Relaxed structures: Pb3Sn2Se2Te3

In Pb3Sn2Se2Te3 at 2 GPa, every Pb atom was replaced by Mg, Ge, Cd or Hg. Each began in the structure of Pb3Sn2Se2Te3, and the atoms and the lattice relaxed at 2 GPa within its symmetry.

Pb3Sn2Se2Te3 (I4mm), at 2 GPa, relaxed in r2SCAN (VASP):
{"group": "I4mm", "cell": {"a": 4.42, "c": 31.238}, "sites": [["Pb", "2a", 0, 0, 0.0993], ["Pb", "2a", 0, 0, 0.6974], ["Pb", "2a", 0, 0, 0.8934], ["Se", "2a", 0, 0, 0.6002], ["Se", "2a", 0, 0, 0.7985], ["Sn", "2a", 0, 0, 0.3008], ["Sn", "2a", 0, 0, 0.5031], ["Te", "2a", 0, 0, 0.2037], ["Te", "2a", 0, 0, 0.4036], ["Te", "2a", 0, 0, 0.9999]]}

Mg3Sn2Se2Te3 (I4mm), at 2 GPa, relaxed in PBE (VASP):
{"group": "I4mm", "cell": {"a": 4.215, "c": 29.566}, "sites": [["Mg", "2a", 0, 0, 0.0998], ["Mg", "2a", 0, 0, 0.6987], ["Mg", "2a", 0, 0, 0.8916], ["Se", "2a", 0, 0, 0.6054], ["Se", "2a", 0, 0, 0.7977], ["Sn", "2a", 0, 0, 0.2995], ["Sn", "2a", 0, 0, 0.508], ["Te", "2a", 0, 0, 0.0014], ["Te", "2a", 0, 0, 0.1956], ["Te", "2a", 0, 0, 0.4023]]}

Ge3Sn2Se2Te3 (I4mm), at 2 GPa, relaxed in PBE (VASP):
{"group": "I4mm", "cell": {"a": 4.234, "c": 30.395}, "sites": [["Ge", "2a", 0, 0, 0.1003], ["Ge", "2a", 0, 0, 0.6897], ["Ge", "2a", 0, 0, 0.8916], ["Se", "2a", 0, 0, 0.6048], ["Se", "2a", 0, 0, 0.8059], ["Sn", "2a", 0, 0, 0.2988], ["Sn", "2a", 0, 0, 0.5009], ["Te", "2a", 0, 0, 0.0065], ["Te", "2a", 0, 0, 0.1992], ["Te", "2a", 0, 0, 0.4023]]}

Cd3Sn2Se2Te3 (I4mm), at 2 GPa, relaxed in PBE (VASP):
{"group": "I4mm", "cell": {"a": 4.263, "c": 30.041}, "sites": [["Cd", "2a", 0, 0, 0.0996], ["Cd", "2a", 0, 0, 0.6996], ["Cd", "2a", 0, 0, 0.8933], ["Se", "2a", 0, 0, 0.6024], ["Se", "2a", 0, 0, 0.7972], ["Sn", "2a", 0, 0, 0.2998], ["Sn", "2a", 0, 0, 0.5084], ["Te", "2a", 0, 0, 0.0016], ["Te", "2a", 0, 0, 0.1961], ["Te", "2a", 0, 0, 0.402]]}

Hg3Sn2Se2Te3 (I4mm), at 2 GPa, relaxed in PBE (VASP):
{"group": "I4mm", "cell": {"a": 4.245, "c": 30.588}, "sites": [["Hg", "2a", 0, 0, 0.0999], ["Hg", "2a", 0, 0, 0.7017], ["Hg", "2a", 0, 0, 0.8963], ["Se", "2a", 0, 0, 0.5981], ["Se", "2a", 0, 0, 0.7986], ["Sn", "2a", 0, 0, 0.2998], ["Sn", "2a", 0, 0, 0.5093], ["Te", "2a", 0, 0, 0.0007], ["Te", "2a", 0, 0, 0.196], ["Te", "2a", 0, 0, 0.3997]]}

Hg3Sn2Se2Te3 (I4mm), at 2 GPa, relaxed in r2SCAN (VASP):
{"group": "I4mm", "cell": {"a": 4.212, "c": 30.429}, "sites": [["Hg", "2a", 0, 0, 0.1007], ["Hg", "2a", 0, 0, 0.7014], ["Hg", "2a", 0, 0, 0.8967], ["Se", "2a", 0, 0, 0.5973], ["Se", "2a", 0, 0, 0.7984], ["Sn", "2a", 0, 0, 0.2999], ["Sn", "2a", 0, 0, 0.5091], ["Te", "2a", 0, 0, 0.0014], ["Te", "2a", 0, 0, 0.1959], ["Te", "2a", 0, 0, 0.3992]]}
